Relaxed structures: Nb5Si3

In Nb5Si3, every Nb atom was replaced by Ti or Hf. Each began in the structure of Nb5Si3, and the atoms and the lattice relaxed within its symmetry.

Hf5Si3 (P63/mcm), relaxed in PBE (VASP):
{"group": "P6_3/mcm", "cell": {"a": 7.886, "c": 5.503}, "sites": [["Hf", "4d", "1/3", "2/3", 0], ["Hf", "6g", 0, 0.2527, 0.25], ["Si", "6g", 0, 0.3908, 0.75]]}

Hf5Si3 (P63/mcm), held on the lattice of Nb5Si3, relaxed in PBE (VASP):
{"group": "P6_3/mcm", "cell": {"a": 7.565, "c": 5.273}, "sites": [["Hf", "4d", "1/3", "2/3", 0], ["Hf", "6g", 0, 0.2474, 0.25], ["Si", "6g", 0, 0.3938, 0.75]]}
